Relaxed structures: YHfB4

In YHfB4, one Hf atom in 9 was replaced by Ti or Zr. All runs used one cell of 54 atoms, in which the atoms and the lattice relaxed.

YHfB4 (P-3m1), relaxed in r2SCAN:
{"group": "P-3m1", "cell": {"a": 3.2, "c": 7.388}, "sites": [["B", "2d", "1/3", "2/3", 0.2684], ["B", "2d", "1/3", "2/3", 0.7314], ["Hf", "1b", 0, 0, 0.5], ["Y", "1a", 0, 0, 0]]}

YHfB4 (P-3m1), relaxed in PBEsol:
{"group": "P-3m1", "cell": {"a": 3.184, "c": 7.306}, "sites": [["B", "2d", "1/3", "2/3", 0.2679], ["B", "2d", "1/3", "2/3", 0.7318], ["Hf", "1b", 0, 0, 0.5], ["Y", "1a", 0, 0, 0]]}

Ti substituting for Hf in YHfB4 (P-3m1), 1 in 9, relaxed in r2SCAN:
{"group": "R-3m", "cell": {"a": 9.578, "c": 22.107}, "sites": [["B", "18h", 0.1098, 0.2197, 0.9236], ["B", "18h", 0.1098, 0.2197, 0.0764], ["B", "18h", 0.1107, 0.5553, 0.2563], ["B", "18h", 0.1107, 0.5554, 0.4103], ["B", "18h", 0.1109, 0.5554, 0.077], ["B", "18h", 0.1109, 0.5554, 0.923], ["Hf", "6c", 0, 0, 0.3334], ["Hf", "18f", 0, 0.3323, 0], ["Ti", "3a", 0, 0, 0], ["Y", "3b", 0, 0, 0.5], ["Y", "6c", 0, 0, 0.1668], ["Y", "18g", 0, 0.3336, 0.5]]}

Ti substituting for Hf in YHfB4 (P-3m1), 1 in 9, relaxed in PBEsol:
{"group": "R-3m", "cell": {"a": 9.532, "c": 21.861}, "sites": [["B", "18h", 0.1099, 0.2198, 0.9235], ["B", "18h", 0.1099, 0.2198, 0.0765], ["B", "18h", 0.1107, 0.5553, 0.2561], ["B", "18h", 0.1107, 0.5554, 0.4104], ["B", "18h", 0.1109, 0.5554, 0.0772], ["B", "18h", 0.1109, 0.5555, 0.9228], ["Hf", "6c", 0, 0, 0.3334], ["Hf", "18f", 0, 0.3323, 0], ["Ti", "3a", 0, 0, 0], ["Y", "3b", 0, 0, 0.5], ["Y", "6c", 0, 0, 0.1667], ["Y", "18g", 0, 0.3337, 0.5]]}

Zr substituting for Hf in YHfB4 (P-3m1), 1 in 9, relaxed in r2SCAN:
{"group": "R-3m", "cell": {"a": 9.606, "c": 22.182}, "sites": [["B", "18h", 0.1104, 0.5552, 0.5891], ["B", "18h", 0.1104, 0.5552, 0.7441], ["B", "18h", 0.111, 0.2221, 0.5895], ["B", "18h", 0.111, 0.2221, 0.7438], ["B", "18h", 0.1111, 0.2222, 0.4105], ["B", "18h", 0.1111, 0.2222, 0.2561], ["Hf", "6c", 0, 0, 0.3333], ["Hf", "18f", 0, 0.3335, 0], ["Y", "3b", 0, 0, 0.5], ["Y", "6c", 0, 0, 0.1665], ["Y", "18g", 0, 0.3332, 0.5], ["Zr", "3a", 0, 0, 0]]}

Zr substituting for Hf in YHfB4 (P-3m1), 1 in 9, relaxed in PBEsol:
{"group": "R-3m", "cell": {"a": 9.559, "c": 21.935}, "sites": [["B", "18h", 0.1105, 0.5552, 0.589], ["B", "18h", 0.1105, 0.5553, 0.7442], ["B", "18h", 0.111, 0.2221, 0.5893], ["B", "18h", 0.111, 0.2221, 0.744], ["B", "18h", 0.1111, 0.2222, 0.4106], ["B", "18h", 0.1111, 0.2222, 0.2559], ["Hf", "6c", 0, 0, 0.3333], ["Hf", "18f", 0, 0.3334, 0], ["Y", "3b", 0, 0, 0.5], ["Y", "6c", 0, 0, 0.1665], ["Y", "18g", 0, 0.3332, 0.5], ["Zr", "3a", 0, 0, 0]]}
